CoAg3TiAl3 (P2)

This crystal was built from CoAg3Al4 (C222; itself made from Al by substitution) by replacing 25% of the Al by Ti in an ordered pattern.

VASP relaxed the cell in PBEsol, with PBE PAW potentials (Al, Ti_sv, Co, Ag), a 450 eV cutoff, Gaussian smearing of 0.1 eV. A copy was also relaxed with the machine-learned potential MACE-MPA-0.

Computing times, on virtual CPUs of a shared Intel Xeon server
Method | k-points | One run
PBEsol (VASP) | 8×8×7 | 92 s on 4 CPUs
MACE-MPA-0 | n/a | under 1 s on 1 CPU
One run is the wall time to compute the 8-atom cell from scratch, at fixed geometry with those k-points, plus any analysis of its bands, orbitals and charges, which differs between methods.

The properties listed below are for a state with no moment on Co. Optical values are for the mean permittivity over polarisations, from direct transitions, broadened by 0.1 eV or more, and lack excitons, local fields and phonons. They have a k-mesh of their own (12×12×10), which can leave them a few per cent off. Free electrons have Gaussian fillings of 0.2 eV here, and an assumed damping of 0.1 eV. In tests on known metals, the reflectance of orange or red light was typically 5 points off, but up to 30 in coloured ones such as copper and gold. In tests on known crystals, the index and extinction at 193 nm were typically 0.1 off, and at times 0.6. The density of states is a broadened average over interpolated bands, and can be 20% or more from the value at the Fermi level itself.

Monoclinic, P2 (No. 3), with a = 4.669 Å, b = 5.671 Å, c = 4.730 Å, β = 105.2°
Ti 1c (1/2, 0.705, 0)
Al 1d (1/2, 0.993, 1/2), 1a (0, 0.998, 0), 1b (0, 0.311, 1/2)
Co 1a (0, 0.507, 0)
Ag 1c (1/2, 0.217, 0), 1d (1/2, 0.489, 1/2), 1b (0, 0.780, 1/2)

Property | PBEsol | MACE-MPA-0
Formation energy (eV/atom) | −0.064 | −0.034
Volume per atom (Å³) | 15.11 | 15.63
Reflectance at 589 nm (%) | 60.2 | n/a
Refractive index at 589 nm | 3.48 | n/a
Extinction coefficient at 193 nm | 1.93 | n/a
Bulk modulus (GPa) | n/a | 109
Density of states within 0.4 eV of E_F (states/eV per atom) | 0.53 | n/a

It has no band gap in PBEsol, and the states at the Fermi level are mainly Co d and Ti d.

At 0 K, MACE-MPA-0 finds it unstable, with imaginary vibration in a supercell of 64 atoms (down to 31i cm⁻¹).